Relaxed structures: CdGeP2

Films of CdGeP2 with (110) faces were cut to different thicknesses. Each has the bulk's composition, and bare surfaces. The in-plane lattice was held at the bulk's, and all atoms relaxed.

The (110) surface of CdGeP2 (I-42d), 4.0 Å film, relaxed in r2SCAN (VASP):
8
Lattice="6.7767 0.038 0 -1.9156 6.5004 0 0 0 15.2501" pbc="T T F"
P 1.261 4.307 6.083
P 5.449 0.848 6.722
Ge 1.529 6.241 7.151
Cd -0.689 3.296 7.33
Cd 2.699 3.315 7.921
Ge 4.917 6.26 8.099
P 2.06 0.829 8.528
P 4.649 4.326 9.167

The (110) surface of CdGeP2 (I-42d), 6.1 Å film, relaxed in r2SCAN (VASP):
12
Lattice="6.7767 0.038 0 -1.9156 6.5004 0 0 0 17.2699" pbc="T T F"
P 1.361 4.18 6.201
P 5.596 0.601 6.599
Cd -0.848 3.119 6.899
Ge 1.556 6.235 6.976
P 2.098 0.879 8.405
Ge 6.665 0.121 8.635
Cd 2.171 3.462 8.635
P 4.624 4.276 8.865
Ge -0.661 3.252 10.294
Cd 1.63 6.452 10.371
P 5.897 1.006 10.671
P 1.25 4.031 11.068

The (110) surface of CdGeP2 (I-42d), 8.1 Å film, relaxed in r2SCAN (VASP):
16
Lattice="6.7767 0.038 0 -1.9156 6.5004 0 0 0 19.2897" pbc="T T F"
P 1.413 4.248 6.128
P 5.614 0.627 6.58
Cd -0.72 3.132 6.927
Ge 1.601 6.24 7.069
P 2.133 0.856 8.529
Cd 2.329 3.448 8.454
Ge 6.69 0.102 8.574
P 4.73 4.27 8.799
P 5.688 1.02 10.491
Ge 5.733 3.352 10.716
Cd 3.287 0.198 10.835
P 1.175 4.107 10.761
Ge 2.559 2.989 12.221
Cd -1.678 6.382 12.362
P 4.657 3.877 12.71
P 2.371 0.998 13.161
